Ge2Zn3O5 (Cm)

This crystal was built from Cd2Zn3O5 (Cm; itself made from ZnO by substitution) by replacing Cd by Ge.

Our DFT code relaxed the cell in HSE06, with our DFT code's soft PAW datasets, plane waves to 420 eV, Gaussian smearing of 0.02 eV, and energies, forces and stresses corrected to twice the k-points along each axis by r2SCAN's change. That geometry also served for G0W0@HSE06 (VASP).

Computing times, on virtual CPUs of a shared AMD EPYC server
Method | k-points | One run
HSE06 (our DFT code) | 5×5×5 | 94 s on 2 CPUs
r2SCAN (our DFT code) | 8×8×8 | 2.9 min on 1 CPU
r2SCAN+rVV10 (our DFT code) | 8×8×8 | 2 min on 4 CPUs
r2SCAN0 (our DFT code) | 5×5×5 | 2.9 min on 2 CPUs
G0W0@HSE06 (VASP) | 3×3×3 | not given
evGW@r2SCAN (VASP) | 3×3×3 | not given
One run is the wall time to compute the 10-atom cell from scratch, at fixed geometry with those k-points, plus any analysis of its bands, orbitals and charges, which differs between methods. Semilocal runs correct the energies, forces and stresses of HSE06 (our DFT code) and r2SCAN0 (our DFT code) for a coarse k-mesh, and a single run's time leaves them out.

An atom moved by 1.2 Å as the cell relaxed, so its bonds may not be those that it was built with. The cell's proportions changed by 62% as it relaxed. The G0W0@HSE06 gap is rough, as its basis and k-mesh aren't fully converged. The HSE06 k-mesh is coarse, which can put its gap about 0.05 eV off.

The crystal is monoclinic (Cm). Its primitive cell in fractional coordinates:
a, b, c = 3.162, 7.341, 6.451 Å; α, β, γ = 91.45°, 104.19°, 102.44°
O 0.5678 0.9636 0.172
O 0.2375 0.9472 0.5278
O 0.8052 0.5818 0.0286
O 0.2598 0.2788 0.2408
O 0.9931 0.3806 0.6056
Zn 0.2027 0.5298 0.8756
Zn 0.8712 0.4532 0.2892
Zn 0.3896 0.2201 0.5591
Ge 0.0579 0.0744 0.0414
Ge 0.6152 0.8204 0.41

Band gap (eV): HSE06 gives 3.17, G0W0@HSE06 gives 3.91
Formation energy (eV/atom): HSE06 gives −1.241
Volume per atom (Å³): HSE06 gives 14.13

In HSE06 the gap is indirect. evGW@r2SCAN tends to overestimate gaps. The self-consistent evGW@r2SCAN in the program VASP gives a band gap of 4.06 eV. LDA in the program VASP disagrees on the band gap, giving 1.96 eV. Local-orbital LDA in the program CP2K disagrees on the band gap, giving 1.99 eV. The machine-learned potential MACE-MPA-0 has no result, as it relaxes the crystal to another structure.

At 0 K, HSE06 finds no imaginary vibration at the zone centre.